Relaxed structures: PtCo7Ge7Si

Biaxial strain was applied to PtCo7Ge7Si in the (010) plane. Positive strain is tensile. Indices refer to the conventional cell of the ordered crystal (Cm). The atoms and the rest of the lattice relaxed, so that the only stress is the imposed one.

PtCo7Ge7Si (Cm), relaxed in r2SCAN+rVV10:
{"group": "Cm", "cell": {"a": 12.134, "b": 6.432, "c": 5.329, "beta": 90.38}, "sites": [["Co", "2a", 0.0267, 0.5, 0.0026], ["Co", "2a", 0.0269, 0, 0.996], ["Co", "2a", 0.4788, 0, 0.5069], ["Co", "4b", 0.2249, 0.229, 0.9919], ["Co", "4b", 0.2717, 0.2368, 0.5007], ["Ge", "2a", 0.1642, 0.5, 0.6984], ["Ge", "2a", 0.3281, 0.5, 0.1777], ["Ge", "2a", 0.3439, 0, 0.2034], ["Ge", "4b", 0.0947, 0.2582, 0.3006], ["Ge", "4b", 0.4073, 0.2412, 0.8176], ["Pt", "2a", 0.4729, 0.5, 0.5001], ["Si", "2a", 0.1611, 0, 0.6933]]}

PtCo7Ge7Si (Cm), -1% biaxial strain in the (010) plane, relaxed in PBEsol:
{"group": "Cm", "cell": {"a": 11.944, "b": 6.548, "c": 5.283, "beta": 90.41}, "sites": [["Co", "2a", 0.0262, 0, 0.9978], ["Co", "2a", 0.0285, 0.5, 0.0053], ["Co", "2a", 0.4797, 0, 0.5102], ["Co", "4b", 0.2243, 0.226, 0.9893], ["Co", "4b", 0.2725, 0.2373, 0.4985], ["Ge", "2a", 0.1679, 0.5, 0.7005], ["Ge", "2a", 0.3237, 0.5, 0.1766], ["Ge", "2a", 0.3431, 0, 0.2054], ["Ge", "4b", 0.0927, 0.257, 0.3001], ["Ge", "4b", 0.4094, 0.2402, 0.818], ["Pt", "2a", 0.471, 0.5, 0.5013], ["Si", "2a", 0.1619, 0, 0.6911]]}

PtCo7Ge7Si (Cm), -1% biaxial strain in the (010) plane, relaxed in r2SCAN+rVV10:
{"group": "Cm", "cell": {"a": 12.012, "b": 6.529, "c": 5.276, "beta": 90.38}, "sites": [["Co", "2a", 0.0263, 0, 0.997], ["Co", "2a", 0.0269, 0.5, 0.0038], ["Co", "2a", 0.4795, 0, 0.5082], ["Co", "4b", 0.225, 0.228, 0.9911], ["Co", "4b", 0.2717, 0.2369, 0.4998], ["Ge", "2a", 0.166, 0.5, 0.6989], ["Ge", "2a", 0.3265, 0.5, 0.1756], ["Ge", "2a", 0.3432, 0, 0.2038], ["Ge", "4b", 0.0934, 0.2579, 0.3008], ["Ge", "4b", 0.4086, 0.241, 0.8181], ["Pt", "2a", 0.4725, 0.5, 0.5007], ["Si", "2a", 0.1619, 0, 0.6925]]}

PtCo7Ge7Si (Cm), -2% biaxial strain in the (010) plane, relaxed in PBEsol:
{"group": "Cm", "cell": {"a": 11.823, "b": 6.665, "c": 5.23, "beta": 90.41}, "sites": [["Co", "2a", 0.0264, 0, 0.9983], ["Co", "2a", 0.0277, 0.5, 0.0071], ["Co", "2a", 0.4799, 0, 0.5113], ["Co", "4b", 0.2244, 0.2266, 0.9882], ["Co", "4b", 0.2724, 0.242, 0.4976], ["Ge", "2a", 0.1688, 0.5, 0.7018], ["Ge", "2a", 0.3229, 0.5, 0.1736], ["Ge", "2a", 0.3404, 0, 0.2078], ["Ge", "4b", 0.0909, 0.2571, 0.3002], ["Ge", "4b", 0.4111, 0.2405, 0.8186], ["Pt", "2a", 0.4714, 0.5, 0.5022], ["Si", "2a", 0.1647, 0, 0.6885]]}

PtCo7Ge7Si (Cm), -2% biaxial strain in the (010) plane, relaxed in r2SCAN+rVV10:
{"group": "Cm", "cell": {"a": 11.891, "b": 6.642, "c": 5.222, "beta": 90.38}, "sites": [["Co", "2a", 0.026, 0, 0.9978], ["Co", "2a", 0.0265, 0.5, 0.0052], ["Co", "2a", 0.4801, 0, 0.5093], ["Co", "4b", 0.2252, 0.2279, 0.9902], ["Co", "4b", 0.2715, 0.2394, 0.499], ["Ge", "2a", 0.1676, 0.5, 0.7002], ["Ge", "2a", 0.325, 0.5, 0.1736], ["Ge", "2a", 0.3414, 0, 0.2054], ["Ge", "4b", 0.0917, 0.2577, 0.3004], ["Ge", "4b", 0.4102, 0.2411, 0.8184], ["Pt", "2a", 0.4725, 0.5, 0.5014], ["Si", "2a", 0.1638, 0, 0.6911]]}

PtCo7Ge7Si (Cm), -3% biaxial strain in the (010) plane, relaxed in PBEsol:
{"group": "Cm", "cell": {"a": 11.703, "b": 6.797, "c": 5.177, "beta": 90.41}, "sites": [["Co", "2a", 0.0207, 0.5, 0.4873], ["Co", "2a", 0.4721, 0.5, 0.0016], ["Co", "2a", 0.4749, 0, 0.9905], ["Co", "4b", 0.2277, 0.2484, 0.5037], ["Co", "4b", 0.2753, 0.2721, 0.0134], ["Ge", "2a", 0.1648, 0.5, 0.7858], ["Ge", "2a", 0.1769, 0, 0.8307], ["Ge", "2a", 0.3315, 0, 0.2938], ["Ge", "4b", 0.087, 0.2584, 0.181], ["Ge", "4b", 0.4111, 0.2421, 0.7003], ["Pt", "2a", 0.0268, 0, 0.4973], ["Si", "2a", 0.3302, 0.5, 0.3165]]}

PtCo7Ge7Si (Cm), -3% biaxial strain in the (010) plane, relaxed in r2SCAN+rVV10:
{"group": "Cm", "cell": {"a": 11.77, "b": 6.773, "c": 5.169, "beta": 90.38}, "sites": [["Co", "2a", 0.024, 0.5, 0.0074], ["Co", "2a", 0.0271, 0, 0.9976], ["Co", "2a", 0.4802, 0, 0.5107], ["Co", "4b", 0.2258, 0.2284, 0.9888], ["Co", "4b", 0.2711, 0.2489, 0.498], ["Ge", "2a", 0.1677, 0.5, 0.7054], ["Ge", "2a", 0.3248, 0.5, 0.1698], ["Ge", "2a", 0.3368, 0, 0.2125], ["Ge", "4b", 0.0897, 0.258, 0.2993], ["Ge", "4b", 0.412, 0.2423, 0.8183], ["Pt", "2a", 0.474, 0.5, 0.5018], ["Si", "2a", 0.1683, 0, 0.686]]}

PtCo7Ge7Si (Cm), -3% biaxial strain in the (010) plane, other dimensions held, relaxed in PBEsol:
{"group": "Cm", "cell": {"a": 11.703, "b": 6.444, "c": 5.177, "beta": 90.41}, "sites": [["Co", "2a", 0.0262, 0, 0.9995], ["Co", "2a", 0.0306, 0.5, 0.0071], ["Co", "2a", 0.4793, 0, 0.5128], ["Co", "4b", 0.2229, 0.2245, 0.9875], ["Co", "4b", 0.2741, 0.2369, 0.4967], ["Ge", "2a", 0.1693, 0.5, 0.6984], ["Ge", "2a", 0.3217, 0.5, 0.1727], ["Ge", "2a", 0.3439, 0, 0.203], ["Ge", "4b", 0.0927, 0.2568, 0.3033], ["Ge", "4b", 0.4098, 0.2394, 0.8215], ["Pt", "2a", 0.4686, 0.5, 0.5018], ["Si", "2a", 0.1614, 0, 0.6867]]}

PtCo7Ge7Si (Cm), -3% biaxial strain in the (010) plane, other dimensions held, relaxed in r2SCAN+rVV10:
{"group": "Cm", "cell": {"a": 11.77, "b": 6.432, "c": 5.169, "beta": 90.38}, "sites": [["Co", "2a", 0.0265, 0, 0.9987], ["Co", "2a", 0.0287, 0.5, 0.006], ["Co", "2a", 0.4791, 0, 0.511], ["Co", "4b", 0.2237, 0.2262, 0.989], ["Co", "4b", 0.2732, 0.2374, 0.4977], ["Ge", "2a", 0.1674, 0.5, 0.698], ["Ge", "2a", 0.3244, 0.5, 0.1721], ["Ge", "2a", 0.3436, 0, 0.2024], ["Ge", "4b", 0.0934, 0.2576, 0.3035], ["Ge", "4b", 0.409, 0.2404, 0.8213], ["Pt", "2a", 0.4703, 0.5, 0.5012], ["Si", "2a", 0.1616, 0, 0.6879]]}
